Relaxed structures: Zr3CuAl3Ge2

In Zr3CuAl3Ge2, one Ge atom in 6 was replaced by Si or Ga. All runs used one cell of 27 atoms, in which the atoms and the lattice relaxed.

Zr3CuAl3Ge2 (P-62m), relaxed in PBEsol:
{"group": "P-62m", "cell": {"a": 6.777, "c": 3.786}, "sites": [["Al", "3f", 0, 0.7564, 0], ["Cu", "1b", 0, 0, 0.5], ["Ge", "2c", "1/3", "2/3", 0], ["Zr", "3g", 0, 0.3906, 0.5]]}

Zr3CuAl3Ge2 (P-62m), relaxed in r2SCAN+D3(BJ)-ATM:
{"group": "P-62m", "cell": {"a": 6.778, "c": 3.811}, "sites": [["Al", "3g", 0, 0.7573, 0.5], ["Cu", "1a", 0, 0, 0], ["Ge", "2d", "1/3", "2/3", 0.5], ["Zr", "3f", 0, 0.39, 0]]}

Zr3CuAl3Ge2 (P-62m), relaxed in HSE06:
{"group": "P-62m", "cell": {"a": 6.803, "c": 3.815}, "sites": [["Al", "3g", 0, 0.7559, 0.5], ["Cu", "1a", 0, 0, 0], ["Ge", "2d", "1/3", "2/3", 0.5], ["Zr", "3f", 0, 0.3895, 0]]}

Si substituting for Ge in Zr3CuAl3Ge2 (P-62m), 1 in 6, relaxed in r2SCAN:
{"group": "R3", "cell": {"a": 11.768, "c": 11.453}, "sites": [["Al", "9b", 0.0804, 0.8276, 0.8337], ["Al", "9b", 0.0805, 0.8308, 0.4998], ["Al", "9b", 0.0807, 0.8281, 0.1666], ["Cu", "9b", 0.0005, 0.6668, 0.3334], ["Ge", "3a", 0, 0, 0.1666], ["Ge", "3a", 0, 0, 0.8333], ["Ge", "9b", 0.0001, 0.3341, 0.5], ["Si", "3a", 0, 0, 0.5], ["Zr", "9b", 0.2014, 0.0727, 0.335], ["Zr", "9b", 0.2015, 0.0725, 0.665], ["Zr", "9b", 0.2031, 0.0732, 0.9999]]}

Si substituting for Ge in Zr3CuAl3Ge2 (P-62m), 1 in 6, relaxed in PBEsol:
{"group": "R3", "cell": {"a": 11.718, "c": 11.347}, "sites": [["Al", "9b", 0.0808, 0.8284, 0.5005], ["Al", "9b", 0.0808, 0.8314, 0.1664], ["Al", "9b", 0.081, 0.8289, 0.8332], ["Cu", "9b", 0.0006, 0.6669, 0], ["Ge", "3a", 0, 0, 0.5001], ["Ge", "3a", 0, 0, 0.8332], ["Ge", "9b", 0.0001, 0.3339, 0.1667], ["Si", "3a", 0, 0, 0.1666], ["Zr", "9b", 0.2014, 0.0721, 0.332], ["Zr", "9b", 0.2014, 0.0723, 0.0014], ["Zr", "9b", 0.2031, 0.073, 0.6666]]}

Si substituting for Ge in Zr3CuAl3Ge2 (P-62m), 1 in 6, relaxed in r2SCAN+D3(BJ)-ATM:
{"group": "R3", "cell": {"a": 11.722, "c": 11.41}, "sites": [["Al", "9b", 0.0805, 0.8278, 0.5005], ["Al", "9b", 0.0806, 0.8309, 0.1664], ["Al", "9b", 0.0808, 0.8283, 0.8332], ["Cu", "9b", 0.0006, 0.6669, 0.0001], ["Ge", "3a", 0, 0, 0.4999], ["Ge", "3a", 0, 0, 0.8333], ["Ge", "9b", 0.0001, 0.3341, 0.1666], ["Si", "3a", 0, 0, 0.1667], ["Zr", "9b", 0.2014, 0.0726, 0.0017], ["Zr", "9b", 0.2014, 0.0724, 0.3317], ["Zr", "9b", 0.2031, 0.0732, 0.6666]]}

Si substituting for Ge in Zr3CuAl3Ge2 (P-62m), 1 in 6, relaxed in HSE06:
{"group": "R3", "cell": {"a": 11.765, "c": 11.426}, "sites": [["Al", "9b", 0.081, 0.8288, 0.8338], ["Al", "9b", 0.0811, 0.8319, 0.4997], ["Al", "9b", 0.0812, 0.8293, 0.1665], ["Cu", "9b", 0.0005, 0.6669, 0.3334], ["Ge", "3a", 0, 0, 0.1666], ["Ge", "3a", 0, 0, 0.8334], ["Ge", "9b", 0.0001, 0.334, 0.5], ["Si", "3a", 0, 0, 0.5], ["Zr", "9b", 0.2015, 0.0729, 0.6651], ["Zr", "9b", 0.2016, 0.073, 0.3349], ["Zr", "9b", 0.2034, 0.0736, 0.9999]]}

Ga substituting for Ge in Zr3CuAl3Ge2 (P-62m), 1 in 6, relaxed in r2SCAN:
{"group": "R3", "cell": {"a": 11.78, "c": 11.495}, "sites": [["Al", "9b", 0.0799, 0.8304, 0.1666], ["Al", "9b", 0.08, 0.5856, 0.5001], ["Al", "9b", 0.0801, 0.8271, 0.4999], ["Cu", "9b", 0.0005, 0.667, 0.9999], ["Ga", "3a", 0, 0, 0.1666], ["Ge", "3a", 0, 0, 0.4997], ["Ge", "3a", 0, 0, 0.8337], ["Ge", "9b", 0.0002, 0.3335, 0.1667], ["Zr", "9b", 0.202, 0.463, 0.0006], ["Zr", "9b", 0.2024, 0.463, 0.6661], ["Zr", "9b", 0.2029, 0.0732, 0.6667]]}

Ga substituting for Ge in Zr3CuAl3Ge2 (P-62m), 1 in 6, relaxed in PBEsol:
{"group": "R3", "cell": {"a": 11.734, "c": 11.387}, "sites": [["Al", "9b", 0.0802, 0.831, 0.5], ["Al", "9b", 0.0804, 0.5853, 0.8334], ["Al", "9b", 0.0805, 0.8278, 0.8332], ["Cu", "9b", 0.0005, 0.667, 0.3333], ["Ga", "3a", 0, 0, 0.5], ["Ge", "3a", 0, 0, 0.1671], ["Ge", "3a", 0, 0, 0.833], ["Ge", "9b", 0.0002, 0.3334, 0.5], ["Zr", "9b", 0.2017, 0.4631, 0.3341], ["Zr", "9b", 0.2021, 0.463, 0.9993], ["Zr", "9b", 0.2028, 0.0727, 0]]}

Ga substituting for Ge in Zr3CuAl3Ge2 (P-62m), 1 in 6, relaxed in r2SCAN+D3(BJ)-ATM:
{"group": "R3", "cell": {"a": 11.739, "c": 11.451}, "sites": [["Al", "9b", 0.08, 0.8305, 0.1666], ["Al", "9b", 0.0801, 0.5856, 0.5001], ["Al", "9b", 0.0802, 0.8272, 0.5], ["Cu", "9b", 0.0007, 0.6669, 0], ["Ga", "3a", 0, 0, 0.1667], ["Ge", "3a", 0, 0, 0.4997], ["Ge", "3a", 0, 0, 0.8337], ["Ge", "9b", 0.0001, 0.3334, 0.1667], ["Zr", "9b", 0.2018, 0.4632, 0.0007], ["Zr", "9b", 0.2024, 0.4632, 0.6661], ["Zr", "9b", 0.2028, 0.0728, 0.6666]]}

Ga substituting for Ge in Zr3CuAl3Ge2 (P-62m), 1 in 6, relaxed in HSE06:
{"group": "R3", "cell": {"a": 11.786, "c": 11.467}, "sites": [["Al", "9b", 0.0805, 0.5851, 0.8335], ["Al", "9b", 0.0805, 0.8315, 0.4999], ["Al", "9b", 0.0807, 0.8282, 0.8332], ["Cu", "9b", 0.0005, 0.6669, 0.3333], ["Ga", "3a", 0, 0, 0.5], ["Ge", "3a", 0, 0, 0.1671], ["Ge", "3a", 0, 0, 0.833], ["Ge", "9b", 0.0002, 0.3334, 0.5], ["Zr", "9b", 0.2018, 0.4626, 0.3341], ["Zr", "9b", 0.2024, 0.4626, 0.9993], ["Zr", "9b", 0.2029, 0.0733, 0]]}
